Relaxed structures: AlBN2

In AlBN2, every N atom was replaced by P, As or Sb. Each began in the structure of AlBN2, and the atoms and the lattice relaxed within its symmetry.

AlBN2 (P3m1), relaxed in r2SCAN (VASP) (doubtful: the result may have an error that comes from the set-up or the analysis):
{"group": "P3m1", "cell": {"a": 2.85, "c": 13.976}, "sites": [["Al", "1a", 0, 0, 0.4871], ["Al", "1c", "2/3", "1/3", 0.0052], ["Al", "1c", "2/3", "1/3", 0.6722], ["B", "1a", 0, 0, 0.1779], ["B", "1a", 0, 0, 0.8454], ["B", "1c", "2/3", "1/3", 0.3272], ["N", "1a", 0, 0, 0.2886], ["N", "1a", 0, 0, 0.6196], ["N", "1a", 0, 0, 0.954], ["N", "1c", "2/3", "1/3", 0.14], ["N", "1c", "2/3", "1/3", 0.4358], ["N", "1c", "2/3", "1/3", 0.807]]}

AlBN2 (P3m1), relaxed in PBEsol (VASP) (doubtful: the result may have an error that comes from the set-up or the analysis):
{"group": "P3m1", "cell": {"a": 2.845, "c": 14.021}, "sites": [["Al", "1a", 0, 0, 0.487], ["Al", "1c", "2/3", "1/3", 0.0059], ["Al", "1c", "2/3", "1/3", 0.6728], ["B", "1a", 0, 0, 0.178], ["B", "1a", 0, 0, 0.8453], ["B", "1c", "2/3", "1/3", 0.3264], ["N", "1a", 0, 0, 0.2884], ["N", "1a", 0, 0, 0.6194], ["N", "1a", 0, 0, 0.9536], ["N", "1c", "2/3", "1/3", 0.1408], ["N", "1c", "2/3", "1/3", 0.4347], ["N", "1c", "2/3", "1/3", 0.8077]]}

AlBN2 (P3m1), relaxed in r2SCAN+rVV10 (VASP) (doubtful: the result may have an error that comes from the set-up or the analysis):
{"group": "P3m1", "cell": {"a": 2.847, "c": 13.969}, "sites": [["Al", "1a", 0, 0, 0.4872], ["Al", "1c", "2/3", "1/3", 0.0053], ["Al", "1c", "2/3", "1/3", 0.6722], ["B", "1a", 0, 0, 0.1779], ["B", "1a", 0, 0, 0.8453], ["B", "1c", "2/3", "1/3", 0.3271], ["N", "1a", 0, 0, 0.2886], ["N", "1a", 0, 0, 0.6196], ["N", "1a", 0, 0, 0.954], ["N", "1c", "2/3", "1/3", 0.14], ["N", "1c", "2/3", "1/3", 0.4358], ["N", "1c", "2/3", "1/3", 0.8069]]}

AlBN2 (P3m1), relaxed in PBE+D3 (CP2K) (doubtful: the result may have an error that comes from the set-up or the analysis):
{"group": "P3m1", "cell": {"a": 2.85, "c": 14.012}, "sites": [["Al", "1a", 0, 0, 0.4871], ["Al", "1c", "2/3", "1/3", 0.0054], ["Al", "1c", "2/3", "1/3", 0.6724], ["B", "1a", 0, 0, 0.1778], ["B", "1a", 0, 0, 0.8451], ["B", "1c", "2/3", "1/3", 0.3268], ["N", "1a", 0, 0, 0.2886], ["N", "1a", 0, 0, 0.6197], ["N", "1a", 0, 0, 0.954], ["N", "1c", "2/3", "1/3", 0.1402], ["N", "1c", "2/3", "1/3", 0.4356], ["N", "1c", "2/3", "1/3", 0.8072]]}

AlBP2 (P3m1), relaxed in PBE+D3 (CP2K) (doubtful: the result may have an error that comes from the set-up or the analysis):
{"group": "P3m1", "cell": {"a": 3.502, "c": 17.943}, "sites": [["Al", "1a", 0, 0, 0.4895], ["Al", "1c", "2/3", "1/3", 0.0094], ["Al", "1c", "2/3", "1/3", 0.6754], ["B", "1a", 0, 0, 0.1767], ["B", "1a", 0, 0, 0.8424], ["B", "1c", "2/3", "1/3", 0.323], ["P", "1a", 0, 0, 0.2879], ["P", "1a", 0, 0, 0.6195], ["P", "1a", 0, 0, 0.953], ["P", "1c", "2/3", "1/3", 0.1418], ["P", "1c", "2/3", "1/3", 0.4334], ["P", "1c", "2/3", "1/3", 0.8079]]}

AlBAs2 (P3m1), relaxed in r2SCAN (VASP) (doubtful: the result may have an error that comes from the set-up or the analysis):
{"group": "P3m1", "cell": {"a": 3.677, "c": 18.671}, "sites": [["Al", "1a", 0, 0, 0.4902], ["Al", "1c", "2/3", "1/3", 0.008], ["Al", "1c", "2/3", "1/3", 0.6739], ["As", "1a", 0, 0, 0.2887], ["As", "1a", 0, 0, 0.6199], ["As", "1a", 0, 0, 0.9539], ["As", "1c", "2/3", "1/3", 0.1402], ["As", "1c", "2/3", "1/3", 0.4363], ["As", "1c", "2/3", "1/3", 0.8062], ["B", "1a", 0, 0, 0.1762], ["B", "1a", 0, 0, 0.842], ["B", "1c", "2/3", "1/3", 0.3245]]}

AlBAs2 (P3m1), relaxed in PBEsol (VASP) (doubtful: the result may have an error that comes from the set-up or the analysis):
{"group": "P3m1", "cell": {"a": 3.661, "c": 18.697}, "sites": [["Al", "1a", 0, 0, 0.49], ["Al", "1c", "2/3", "1/3", 0.0089], ["Al", "1c", "2/3", "1/3", 0.6748], ["As", "1a", 0, 0, 0.2885], ["As", "1a", 0, 0, 0.6195], ["As", "1a", 0, 0, 0.9535], ["As", "1c", "2/3", "1/3", 0.1411], ["As", "1c", "2/3", "1/3", 0.4349], ["As", "1c", "2/3", "1/3", 0.8071], ["B", "1a", 0, 0, 0.1762], ["B", "1a", 0, 0, 0.842], ["B", "1c", "2/3", "1/3", 0.3235]]}

AlBAs2 (P3m1), relaxed in PBE+D3 (CP2K) (doubtful: the result may have an error that comes from the set-up or the analysis):
{"group": "P3m1", "cell": {"a": 3.687, "c": 18.744}, "sites": [["Al", "1a", 0, 0, 0.4902], ["Al", "1c", "2/3", "1/3", 0.0082], ["Al", "1c", "2/3", "1/3", 0.6742], ["As", "1a", 0, 0, 0.2886], ["As", "1a", 0, 0, 0.62], ["As", "1a", 0, 0, 0.9539], ["As", "1c", "2/3", "1/3", 0.1403], ["As", "1c", "2/3", "1/3", 0.4361], ["As", "1c", "2/3", "1/3", 0.8064], ["B", "1a", 0, 0, 0.176], ["B", "1a", 0, 0, 0.8418], ["B", "1c", "2/3", "1/3", 0.3242]]}

AlBSb2 (P3m1), relaxed in r2SCAN (VASP) (doubtful: the result may have an error that comes from the set-up or the analysis):
{"group": "P3m1", "cell": {"a": 4.014, "c": 20.378}, "sites": [["Al", "1a", 0, 0, 0.4906], ["Al", "1c", "2/3", "1/3", 0.0087], ["Al", "1c", "2/3", "1/3", 0.6744], ["B", "1a", 0, 0, 0.1754], ["B", "1a", 0, 0, 0.8412], ["B", "1c", "2/3", "1/3", 0.3232], ["Sb", "1a", 0, 0, 0.2887], ["Sb", "1a", 0, 0, 0.6202], ["Sb", "1a", 0, 0, 0.9545], ["Sb", "1c", "2/3", "1/3", 0.1403], ["Sb", "1c", "2/3", "1/3", 0.4365], ["Sb", "1c", "2/3", "1/3", 0.8061]]}

AlBSb2 (P3m1), relaxed in PBEsol (VASP) (doubtful: the result may have an error that comes from the set-up or the analysis):
{"group": "P3m1", "cell": {"a": 3.982, "c": 20.354}, "sites": [["Al", "1a", 0, 0, 0.4905], ["Al", "1c", "2/3", "1/3", 0.01], ["Al", "1c", "2/3", "1/3", 0.6755], ["B", "1a", 0, 0, 0.1755], ["B", "1a", 0, 0, 0.8411], ["B", "1c", "2/3", "1/3", 0.3221], ["Sb", "1a", 0, 0, 0.2884], ["Sb", "1a", 0, 0, 0.6198], ["Sb", "1a", 0, 0, 0.9538], ["Sb", "1c", "2/3", "1/3", 0.1414], ["Sb", "1c", "2/3", "1/3", 0.4348], ["Sb", "1c", "2/3", "1/3", 0.807]]}

AlBSb2 (P3m1), relaxed in r2SCAN+rVV10 (VASP) (doubtful: the result may have an error that comes from the set-up or the analysis):
{"group": "P3m1", "cell": {"a": 4.001, "c": 20.35}, "sites": [["Al", "1a", 0, 0, 0.4908], ["Al", "1c", "2/3", "1/3", 0.0089], ["Al", "1c", "2/3", "1/3", 0.6747], ["B", "1a", 0, 0, 0.1754], ["B", "1a", 0, 0, 0.8411], ["B", "1c", "2/3", "1/3", 0.3231], ["Sb", "1a", 0, 0, 0.2887], ["Sb", "1a", 0, 0, 0.6202], ["Sb", "1a", 0, 0, 0.9544], ["Sb", "1c", "2/3", "1/3", 0.1403], ["Sb", "1c", "2/3", "1/3", 0.4363], ["Sb", "1c", "2/3", "1/3", 0.8062]]}

AlBSb2 (P3m1), relaxed in PBE+D3 (CP2K) (doubtful: the result may have an error that comes from the set-up or the analysis):
{"group": "P3m1", "cell": {"a": 4.028, "c": 20.415}, "sites": [["Al", "1a", 0, 0, 0.4908], ["Al", "1c", "2/3", "1/3", 0.0086], ["Al", "1c", "2/3", "1/3", 0.6746], ["B", "1a", 0, 0, 0.1751], ["B", "1a", 0, 0, 0.841], ["B", "1c", "2/3", "1/3", 0.3233], ["Sb", "1a", 0, 0, 0.2886], ["Sb", "1a", 0, 0, 0.6205], ["Sb", "1a", 0, 0, 0.9546], ["Sb", "1c", "2/3", "1/3", 0.14], ["Sb", "1c", "2/3", "1/3", 0.4368], ["Sb", "1c", "2/3", "1/3", 0.8061]]}
